Relaxed structures: NaLaHf2O6

In NaLaHf2O6, every Hf atom was replaced by Ti or Zr. Each began in the structure of NaLaHf2O6, and the atoms and the lattice relaxed within its symmetry.

NaLaHf2O6 (P4/mmm), unstable to distortion according to a learned potential, relaxed in PBEsol (GPAW):
{"group": "P4/mmm", "cell": {"a": 4.059, "c": 8.259}, "sites": [["Hf", "2h", 0.5, 0.5, 0.2534], ["La", "1a", 0, 0, 0], ["Na", "1b", 0, 0, 0.5], ["O", "1c", 0.5, 0.5, 0], ["O", "1d", 0.5, 0.5, 0.5], ["O", "4i", 0, 0.5, 0.2174]]}

NaLaHf2O6 (P4/mmm), unstable to distortion according to a learned potential, relaxed in optB88-vdW (VASP):
{"group": "P4/mmm", "cell": {"a": 4.071, "c": 8.277}, "sites": [["Hf", "2h", 0.5, 0.5, 0.2544], ["La", "1a", 0, 0, 0], ["Na", "1b", 0, 0, 0.5], ["O", "1c", 0.5, 0.5, 0], ["O", "1d", 0.5, 0.5, 0.5], ["O", "4i", 0, 0.5, 0.2201]]}

NaLaTi2O6 (P4/mmm), unstable to distortion according to a learned potential, relaxed in optB88-vdW (VASP):
{"group": "P4/mmm", "cell": {"a": 3.881, "c": 7.861}, "sites": [["La", "1a", 0, 0, 0], ["Na", "1b", 0, 0, 0.5], ["O", "1c", 0.5, 0.5, 0], ["O", "1d", 0.5, 0.5, 0.5], ["O", "4i", 0, 0.5, 0.2334], ["Ti", "2h", 0.5, 0.5, 0.2598]]}

NaLaTi2O6 (P4/mmm), held on the lattice of NaLaHf2O6, relaxed in PBEsol (GPAW):
{"group": "P4/mmm", "cell": {"a": 4.059, "c": 8.259}, "sites": [["La", "1a", 0, 0, 0], ["Na", "1b", 0, 0, 0.5], ["O", "1c", 0.5, 0.5, 0], ["O", "1d", 0.5, 0.5, 0.5], ["O", "4i", 0, 0.5, 0.2268], ["Ti", "2h", 0.5, 0.5, 0.2553]]}

NaLaTi2O6 (P4/mmm), held on the lattice of NaLaHf2O6, relaxed in optB88-vdW (VASP):
{"group": "P4/mmm", "cell": {"a": 4.071, "c": 8.278}, "sites": [["La", "1a", 0, 0, 0], ["Na", "1b", 0, 0, 0.5], ["O", "1c", 0.5, 0.5, 0], ["O", "1d", 0.5, 0.5, 0.5], ["O", "4i", 0, 0.5, 0.229], ["Ti", "2h", 0.5, 0.5, 0.2572]]}
